Relaxed structures: In4AlP5

One point defect at a time was put into In4AlP5: P vacancy (site 1 of 5); P vacancy (site 2 of 5); P vacancy (site 3 of 5). The perfect cell has 30 atoms. Its lattice was held, and the atoms relaxed.

In4AlP5 (Cm), relaxed in r2SCAN (VASP):
{"group": "Cm", "cell": {"a": 7.123, "b": 4.112, "c": 16.979, "beta": 98.04}, "sites": [["Al", "2a", 0.3998, 0, 0.1997], ["In", "2a", 0.0022, 0, 0.0066], ["In", "2a", 0.1008, 0.5, 0.8022], ["In", "2a", 0.199, 0, 0.5976], ["In", "2a", 0.2978, 0.5, 0.3928], ["P", "2a", 0.05, 0.5, 0.6505], ["P", "2a", 0.1489, 0, 0.446], ["P", "2a", 0.2466, 0.5, 0.24], ["P", "2a", 0.3531, 0, 0.0595], ["P", "2a", 0.4518, 0.5, 0.8551]]}

A neutral P vacancy (site 1 of 5) in In4AlP5 (Cm), 30-atom cell, spin-polarized, relaxed in r2SCAN (VASP):
29
Lattice="0 7.1225 0 6.1683 3.5613 0 -2.0561 -1.1871 -16.8123" pbc="T T T"
In -1.97 -1.113 -16.731
In 0.107 2.412 -16.731
P 0.171 4.847 -15.969
P 4.192 4.822 -15.849
P 2.159 8.342 -15.849
Al 0.091 4.801 -13.557
Al 4.151 4.797 -13.486
Al 2.118 8.319 -13.486
P 0.043 0.034 -12.805
P 2.107 3.582 -12.805
P 4.187 7.166 -12.799
In -0.005 0.001 -10.213
In 2.055 3.557 -10.213
In 4.123 7.129 -10.198
P 0.002 2.372 -9.28
P 4.112 2.377 -9.28
P 2.04 5.926 -9.304
In -0.06 2.384 -6.702
In 1.951 5.875 -6.729
In 4.09 9.44 -6.702
P 4.042 4.731 -5.866
P 2.006 8.257 -5.866
P -0.09 4.696 -5.653
In 3.87 4.944 -3.312
In 2.105 8.002 -3.312
In -0.284 4.585 -2.976
P -0.175 0.043 -2.454
P 2.006 3.389 -2.454
In 4.313 7.239 -0.18

A neutral P vacancy (site 1 of 5) in In4AlP5 (Cm), 30-atom cell, spin-polarized, relaxed in PBEsol (VASP):
29
Lattice="0 7.0986 0 6.1476 3.5493 0 -2.0492 -1.1831 -16.7405" pbc="T T T"
In 0.009 2.368 -16.661
In 4.104 2.374 -16.661
P 0.06 4.767 -15.853
P 4.052 4.77 -15.847
P 2.059 8.223 -15.847
Al 0.031 4.75 -13.465
Al 4.066 4.754 -13.461
Al 2.052 8.243 -13.461
P -0.019 0.011 -12.759
P 2.05 3.527 -12.759
P 4.116 7.109 -12.742
In -0.006 0.005 -10.172
In 2.05 3.542 -10.172
In 4.108 7.104 -10.146
P 2.042 5.911 -9.258
P 0.011 2.361 -9.234
P 4.099 2.379 -9.234
In 0.006 2.368 -6.662
In 4.103 2.37 -6.662
In 2.041 5.911 -6.684
P 4.094 4.765 -5.75
P 2.075 8.262 -5.75
P -0.022 4.72 -5.734
In 4.076 4.967 -3.165
In 2.241 8.145 -3.165
In -0.215 4.608 -3.139
P -0.015 0.008 -2.45
P 2.049 3.533 -2.45
In 4.108 7.104 -0.262

A neutral P vacancy (site 2 of 5) in In4AlP5 (Cm), 30-atom cell, spin-polarized, relaxed in r2SCAN (VASP):
29
Lattice="0 7.1225 0 6.1683 3.5613 0 -2.0561 -1.1871 -16.8123" pbc="T T T"
In -2.035 -1.15 -16.721
In 2.099 5.935 -16.721
P 0.024 4.766 -15.836
P 4.179 4.787 -15.834
P 2.083 8.322 -15.836
Al 2.053 1.188 -13.457
Al -0.001 4.745 -13.457
Al 4.128 4.757 -13.452
P 2.042 3.553 -12.765
P 0.003 7.122 -12.745
P 4.114 7.125 -12.745
In 1.957 3.504 -10.17
In -0.056 0.013 -10.146
In 4.095 7.068 -10.146
P 4.047 2.359 -9.307
P 2.01 5.887 -9.307
P -0.084 2.325 -9.095
In 3.874 2.581 -6.754
In 2.116 5.625 -6.754
In -0.283 2.211 -6.417
P -0.171 4.796 -5.898
P 2.012 8.137 -5.898
In 4.324 4.871 -3.598
In 0.088 4.828 -3.362
In 2.17 8.346 -3.362
P 2.23 3.662 -2.609
P 0.088 0.076 -2.465
P 4.222 7.161 -2.465
In 2.128 3.603 -0.003

A neutral P vacancy (site 2 of 5) in In4AlP5 (Cm), 30-atom cell, spin-polarized, relaxed in PBEsol (VASP):
29
Lattice="0 7.0986 0 6.1476 3.5493 0 -2.0492 -1.1831 -16.7405" pbc="T T T"
In 0.026 2.381 -16.694
In 4.065 2.385 -16.699
In 2.049 5.877 -16.699
P -0.023 4.745 -15.786
P 4.113 4.741 -15.771
P 2.048 8.256 -15.786
Al -0.005 4.737 -13.399
Al 4.103 4.735 -13.383
Al 2.05 8.275 -13.399
P 2.043 3.546 -12.702
P 0.008 7.094 -12.683
P 4.098 7.108 -12.683
In 2.047 3.548 -10.107
In 0.005 7.098 -10.091
In 4.101 7.103 -10.091
P -0.019 2.355 -9.171
P 4.097 2.397 -9.172
P 2.075 5.899 -9.172
In -0.216 2.241 -6.583
In 4.094 2.62 -6.584
In 2.267 5.785 -6.584
P -0.002 4.737 -5.882
P 2.052 8.278 -5.882
In 4.096 4.731 -3.642
In 0.002 4.735 -3.354
In 2.053 8.282 -3.354
P -0.046 0.031 -2.525
P 2.095 3.576 -2.522
P 4.102 7.044 -2.525

A neutral P vacancy (site 3 of 5) in In4AlP5 (Cm), 30-atom cell, relaxed in r2SCAN (VASP):
29
Lattice="0 7.1225 0 6.1683 3.5613 0 -2.0561 -1.1871 -16.8123" pbc="T T T"
In -0.016 2.368 -16.706
In 4.113 2.375 -16.687
In 2.043 5.925 -16.706
P 2.031 1.173 -15.802
P -0.006 4.738 -15.774
P 4.101 4.748 -15.774
Al 1.992 1.15 -13.423
Al -0.05 4.743 -13.391
Al 4.082 4.707 -13.391
P 2.024 3.515 -12.754
P 4.056 7.118 -12.754
P -0.08 -0.046 -12.603
In 2.13 3.239 -10.175
In 3.87 7.348 -10.175
In -0.251 -0.145 -9.907
P -0.166 2.427 -9.335
P 2.019 5.765 -9.335
In 4.315 2.491 -7.035
In 0.086 2.448 -6.802
In 2.163 5.973 -6.802
P 2.225 1.285 -6.042
P 0.083 4.82 -5.908
P 4.216 4.784 -5.908
In 2.126 1.228 -3.436
In 4.157 4.747 -3.347
In 0.021 4.788 -3.347
P 0.068 0.039 -2.455
P 2.08 3.579 -2.464
P 4.139 7.135 -2.464

A neutral P vacancy (site 3 of 5) in In4AlP5 (Cm), 30-atom cell, relaxed in PBEsol (VASP):
29
Lattice="0 7.0986 0 6.1476 3.5493 0 -2.0492 -1.1831 -16.7405" pbc="T T T"
In -0.012 2.363 -16.639
In 4.104 2.37 -16.614
In 2.04 5.907 -16.639
P 2.029 1.172 -15.735
P 0.001 4.723 -15.707
P 4.091 4.738 -15.707
Al 1.989 1.148 -13.351
Al -0.042 4.73 -13.32
Al 4.075 4.697 -13.32
P 2.026 3.506 -12.682
P 4.049 7.1 -12.682
P -0.072 -0.042 -12.536
In 2.142 3.233 -10.107
In 3.871 7.338 -10.107
In -0.257 -0.148 -9.862
P -0.159 2.417 -9.297
P 2.014 5.752 -9.297
In 4.28 2.471 -7.05
In 0.078 2.433 -6.774
In 2.146 5.95 -6.774
P 2.213 1.278 -6.019
P 0.062 4.805 -5.898
P 4.192 4.75 -5.898
In 2.116 1.222 -3.427
In 4.139 4.721 -3.344
In 0.01 4.773 -3.344
P 2.065 3.567 -2.461
P 4.121 7.103 -2.461
P 0.065 0.038 -2.446
